Relaxed structures: Ru2CoCu

Biaxial strain was applied to Ru2CoCu in the (001) plane. Positive strain is tensile. Indices refer to the conventional cell of the ordered crystal (Pmmm). On the tetragonal axes of the simpler crystal in which Co and Cu aren't told apart, (001) is of the type {100}. The atoms and the rest of the lattice relaxed, so that the only stress is the imposed one.

Ru2CoCu (Pmmm), -3% biaxial strain in the (001) plane, relaxed in PBEsol (VASP) (doubtful):
{"group": "Pmmm", "cell": {"a": 2.488, "b": 3.563, "c": 5.335}, "sites": [["Co", "1h", 0.5, 0.5, 0.5], ["Cu", "1f", 0.5, 0.5, 0], ["Ru", "2q", 0, 0, 0.2595]]}

Ru2CoCu (Pmmm), -1.5% biaxial strain in the (001) plane, relaxed in PBEsol (VASP) (doubtful):
{"group": "Pmmm", "cell": {"a": 2.526, "b": 3.618, "c": 5.227}, "sites": [["Co", "1h", 0.5, 0.5, 0.5], ["Cu", "1f", 0.5, 0.5, 0], ["Ru", "2q", 0, 0, 0.2581]]}

Ru2CoCu (Pmmm), +1.5% biaxial strain in the (001) plane, relaxed in PBEsol (VASP) (doubtful):
{"group": "Pmmm", "cell": {"a": 2.603, "b": 3.728, "c": 5.053}, "sites": [["Co", "1h", 0.5, 0.5, 0.5], ["Cu", "1f", 0.5, 0.5, 0], ["Ru", "2q", 0, 0, 0.2543]]}

Ru2CoCu (Pmmm), +3% biaxial strain in the (001) plane, relaxed in PBEsol (VASP) (doubtful):
{"group": "Pmmm", "cell": {"a": 2.642, "b": 3.783, "c": 4.979}, "sites": [["Co", "1h", 0.5, 0.5, 0.5], ["Cu", "1f", 0.5, 0.5, 0], ["Ru", "2q", 0, 0, 0.2519]]}

Ru2CoCu (Pmmm), +3% biaxial strain in the (001) plane, other dimensions held, relaxed in PBEsol (VASP) (doubtful):
{"group": "Pmmm", "cell": {"a": 2.642, "b": 3.783, "c": 5.132}, "sites": [["Co", "1h", 0.5, 0.5, 0.5], ["Cu", "1f", 0.5, 0.5, 0], ["Ru", "2q", 0, 0, 0.2559]]}
